Relaxed structures: WPdNi4

In WPdNi4, every Pd atom was replaced by Rh or Ag. Each began in the structure of WPdNi4, and the atoms and the lattice relaxed within its symmetry.

WPdNi4 (F-43m), relaxed in LDA (Quantum ESPRESSO):
{"group": "F-43m", "cell": {"a": 6.484}, "sites": [["Ni", "16e", 0.1252, 0.1252, 0.6252], ["Pd", "4c", 0.25, 0.25, 0.25], ["W", "4a", 0, 0, 0]]}

WPdNi4 (F-43m), relaxed in mBEEF (VASP):
{"group": "F-43m", "cell": {"a": 6.52}, "sites": [["Ni", "16e", 0.1252, 0.1252, 0.6252], ["Pd", "4c", 0.25, 0.25, 0.25], ["W", "4a", 0, 0, 0]]}

WPdNi4 (F-43m), relaxed in HISS (our DFT code):
{"group": "F-43m", "cell": {"a": 6.516}, "sites": [["Ni", "16e", 0.1254, 0.1254, 0.6254], ["Pd", "4c", 0.25, 0.25, 0.25], ["W", "4a", 0, 0, 0]]}

WPdNi4 (F-43m), relaxed in HSE06 (our DFT code):
{"group": "F-43m", "cell": {"a": 6.546}, "sites": [["Ni", "16e", 0.1254, 0.1254, 0.6254], ["Pd", "4c", 0.25, 0.25, 0.25], ["W", "4a", 0, 0, 0]]}

WPdNi4 (F-43m), relaxed in optB88-vdW (SIESTA):
{"group": "F-43m", "cell": {"a": 6.624}, "sites": [["Ni", "16e", 0.1252, 0.1252, 0.6252], ["Pd", "4c", 0.25, 0.25, 0.25], ["W", "4a", 0, 0, 0]]}

WRhNi4 (F-43m), relaxed in r2SCAN+rVV10 (VASP):
{"group": "F-43m", "cell": {"a": 6.512}, "sites": [["Ni", "16e", 0.1251, 0.1251, 0.6251], ["Rh", "4c", 0.25, 0.25, 0.25], ["W", "4a", 0, 0, 0]]}

WRhNi4 (F-43m), relaxed in mBEEF (VASP):
{"group": "F-43m", "cell": {"a": 6.491}, "sites": [["Ni", "16e", 0.1251, 0.1251, 0.6251], ["Rh", "4c", 0.25, 0.25, 0.25], ["W", "4a", 0, 0, 0]]}

WRhNi4 (F-43m), relaxed in HISS (our DFT code):
{"group": "F-43m", "cell": {"a": 6.482}, "sites": [["Ni", "16e", 0.1253, 0.1253, 0.6253], ["Rh", "4c", 0.25, 0.25, 0.25], ["W", "4a", 0, 0, 0]]}

WRhNi4 (F-43m), relaxed in HSE06 (our DFT code):
{"group": "F-43m", "cell": {"a": 6.513}, "sites": [["Ni", "16e", 0.1252, 0.1252, 0.6252], ["Rh", "4c", 0.25, 0.25, 0.25], ["W", "4a", 0, 0, 0]]}

WAgNi4 (F-43m), relaxed in PBEsol (our DFT code):
{"group": "F-43m", "cell": {"a": 6.596}, "sites": [["Ag", "4c", 0.25, 0.25, 0.25], ["Ni", "16e", 0.1253, 0.1253, 0.6253], ["W", "4a", 0, 0, 0]]}

WAgNi4 (F-43m), relaxed in LDA (Quantum ESPRESSO):
{"group": "F-43m", "cell": {"a": 6.536}, "sites": [["Ag", "4c", 0.25, 0.25, 0.25], ["Ni", "16e", 0.1253, 0.1253, 0.6253], ["W", "4a", 0, 0, 0]]}

WAgNi4 (F-43m), relaxed in r2SCAN+rVV10 (VASP):
{"group": "F-43m", "cell": {"a": 6.597}, "sites": [["Ag", "4c", 0.25, 0.25, 0.25], ["Ni", "16e", 0.1253, 0.1253, 0.6253], ["W", "4a", 0, 0, 0]]}

WAgNi4 (F-43m), relaxed in mBEEF (VASP):
{"group": "F-43m", "cell": {"a": 6.584}, "sites": [["Ag", "4c", 0.25, 0.25, 0.25], ["Ni", "16e", 0.1254, 0.1254, 0.6254], ["W", "4a", 0, 0, 0]]}

WAgNi4 (F-43m), relaxed in HISS (our DFT code):
{"group": "F-43m", "cell": {"a": 6.583}, "sites": [["Ag", "4c", 0.25, 0.25, 0.25], ["Ni", "16e", 0.1255, 0.1255, 0.6255], ["W", "4a", 0, 0, 0]]}

WAgNi4 (F-43m), relaxed in HSE06 (our DFT code):
{"group": "F-43m", "cell": {"a": 6.612}, "sites": [["Ag", "4c", 0.25, 0.25, 0.25], ["Ni", "16e", 0.1255, 0.1255, 0.6255], ["W", "4a", 0, 0, 0]]}

WAgNi4 (F-43m), relaxed in optB88-vdW (SIESTA):
{"group": "F-43m", "cell": {"a": 6.683}, "sites": [["Ag", "4c", 0.25, 0.25, 0.25], ["Ni", "16e", 0.1254, 0.1254, 0.6254], ["W", "4a", 0, 0, 0]]}
